Relaxed structures: Cu2Ni3Sn2

Biaxial strain was applied to Cu2Ni3Sn2 in the (100) plane. Positive strain is tensile. Indices refer to the conventional cell of the ordered crystal (Cm). The atoms and the rest of the lattice relaxed, so that the only stress is the imposed one.

Cu2Ni3Sn2 (Cm), relaxed in PBE (VASP):
{"group": "Cm", "cell": {"a": 11.075, "b": 3.967, "c": 5.275, "beta": 111.05}, "sites": [["Cu", "2a", 0.0685, 0.5, 0.3499], ["Cu", "2a", 0.1481, 0, 0.7375], ["Ni", "2a", 0.0109, 0, 0.0491], ["Ni", "2a", 0.2238, 0, 0.3453], ["Ni", "2a", 0.2908, 0.5, 0.6512], ["Sn", "2a", 0.2991, 0.5, 0.138], ["Sn", "2a", 0.4588, 0, 0.729]]}

Cu2Ni3Sn2 (Cm), -1.2% biaxial strain in the (100) plane, relaxed in PBE (VASP):
{"group": "Cm", "cell": {"a": 11.341, "b": 3.919, "c": 5.212, "beta": 111.26}, "sites": [["Cu", "2a", 0.0723, 0.5, 0.357], ["Cu", "2a", 0.1482, 0, 0.7423], ["Ni", "2a", 0.0089, 0, 0.0525], ["Ni", "2a", 0.2205, 0, 0.34], ["Ni", "2a", 0.2924, 0.5, 0.6488], ["Sn", "2a", 0.3001, 0.5, 0.1366], ["Sn", "2a", 0.4576, 0, 0.7229]]}

Cu2Ni3Sn2 (Cm), +1.2% biaxial strain in the (100) plane, relaxed in PBE (VASP):
{"group": "Cm", "cell": {"a": 10.81, "b": 4.014, "c": 5.339, "beta": 110.7}, "sites": [["Cu", "2a", 0.0646, 0.5, 0.3435], ["Cu", "2a", 0.1474, 0, 0.7319], ["Ni", "2a", 0.0133, 0, 0.0461], ["Ni", "2a", 0.2273, 0, 0.3505], ["Ni", "2a", 0.2892, 0.5, 0.6535], ["Sn", "2a", 0.2982, 0.5, 0.1395], ["Sn", "2a", 0.46, 0, 0.735]]}

Cu2Ni3Sn2 (Cm), +2.4% biaxial strain in the (100) plane, relaxed in PBE (VASP):
{"group": "Cm", "cell": {"a": 10.499, "b": 4.062, "c": 5.403, "beta": 110.02}, "sites": [["Cu", "2a", 0.06, 0.5, 0.3378], ["Cu", "2a", 0.1449, 0, 0.7218], ["Ni", "2a", 0.0171, 0, 0.0444], ["Ni", "2a", 0.2322, 0, 0.3563], ["Ni", "2a", 0.2875, 0.5, 0.6561], ["Sn", "2a", 0.2971, 0.5, 0.141], ["Sn", "2a", 0.4613, 0, 0.7428]]}

Cu2Ni3Sn2 (Cm), +2.4% biaxial strain in the (100) plane, other dimensions held, relaxed in PBE (VASP):
{"group": "Cm", "cell": {"a": 11.11, "b": 4.062, "c": 5.402, "beta": 111.52}, "sites": [["Cu", "2a", 0.0682, 0.5, 0.3473], ["Cu", "2a", 0.1464, 0, 0.7292], ["Ni", "2a", 0.0118, 0, 0.0471], ["Ni", "2a", 0.2261, 0, 0.349], ["Ni", "2a", 0.2903, 0.5, 0.6538], ["Sn", "2a", 0.2982, 0.5, 0.1388], ["Sn", "2a", 0.4589, 0, 0.7349]]}
